Relaxed structures: CaC2N2S2

In CaC2N2S2, every Ca atom was replaced by Mg, Zn or Cd. Each began in the structure of CaC2N2S2, and the atoms and the lattice relaxed within its symmetry.

CaC2N2S2 (C2/c), relaxed in r2SCAN (VASP):
{"group": "C2/c", "cell": {"a": 9.756, "b": 6.402, "c": 7.761, "beta": 90.36}, "sites": [["C", "8f", 0.1167, 0.3611, 0.8979], ["Ca", "4e", 0, 0.088, 0.25], ["N", "8f", 0.0568, 0.2134, 0.9502], ["S", "8f", 0.2008, 0.4422, 0.3237]]}

CaC2N2S2 (C2/c), relaxed in PBEsol (VASP):
{"group": "C2/c", "cell": {"a": 9.672, "b": 6.326, "c": 7.646, "beta": 90.59}, "sites": [["C", "8f", 0.1183, 0.3654, 0.8991], ["Ca", "4e", 0, 0.085, 0.25], ["N", "8f", 0.0573, 0.2151, 0.9518], ["S", "8f", 0.2036, 0.4351, 0.3248]]}

ZnC2N2S2 (C2/c), unstable to distortion according to a learned potential, relaxed in PBEsol (VASP):
{"group": "C2/c", "cell": {"a": 12.968, "b": 5.372, "c": 6.928, "beta": 92.64}, "sites": [["C", "8f", 0.1022, 0.3741, 0.6349], ["N", "8f", 0.0676, 0.1746, 0.594], ["S", "8f", 0.1507, 0.3543, 0.1787], ["Zn", "4e", 0, 0.1035, 0.25]]}

CdC2N2S2 (C2/c), unstable to distortion according to a learned potential, relaxed in PBEsol (VASP):
{"group": "C2/c", "cell": {"a": 13.325, "b": 5.513, "c": 7.114, "beta": 94.83}, "sites": [["C", "8f", 0.1059, 0.3871, 0.6217], ["Cd", "4e", 0, 0.1094, 0.25], ["N", "8f", 0.0653, 0.2001, 0.5775], ["S", "8f", 0.1626, 0.3602, 0.1729]]}

CdC2N2S2 (C2/c), unstable to distortion according to a learned potential, relaxed in HSE06 (VASP):
{"group": "C2/c", "cell": {"a": 14.162, "b": 5.581, "c": 7.409, "beta": 93.75}, "sites": [["C", "8f", 0.0995, 0.3781, 0.6275], ["Cd", "4e", 0, 0.1178, 0.25], ["N", "8f", 0.0634, 0.1944, 0.5859], ["S", "8f", 0.1508, 0.3699, 0.1777]]}

CdC2N2S2 (C2/c), held on the lattice of CaC2N2S2, relaxed in r2SCAN (VASP):
{"group": "C2/c", "cell": {"a": 9.757, "b": 6.403, "c": 7.759, "beta": 90.36}, "sites": [["C", "8f", 0.1134, 0.3535, 0.8959], ["Cd", "4e", 0, 0.0933, 0.25], ["N", "8f", 0.0602, 0.1968, 0.944], ["S", "8f", 0.1914, 0.4411, 0.328]]}

CdC2N2S2 (C2/c), held on the lattice of CaC2N2S2, relaxed in PBEsol (VASP):
{"group": "C2/c", "cell": {"a": 9.672, "b": 6.326, "c": 7.646, "beta": 90.59}, "sites": [["C", "8f", 0.1147, 0.3581, 0.896], ["Cd", "4e", 0, 0.0935, 0.25], ["N", "8f", 0.0623, 0.1965, 0.943], ["S", "8f", 0.1926, 0.4314, 0.3304]]}

CdC2N2S2 (C2/c), held on the lattice of CaC2N2S2, relaxed in HSE06 (VASP):
{"group": "C2/c", "cell": {"a": 9.972, "b": 6.383, "c": 7.809, "beta": 90.36}, "sites": [["C", "8f", 0.1114, 0.3525, 0.6093], ["Cd", "4e", 0, 0.1014, 0.25], ["N", "8f", 0.0642, 0.1907, 0.5665], ["S", "8f", 0.1849, 0.434, 0.1683]]}
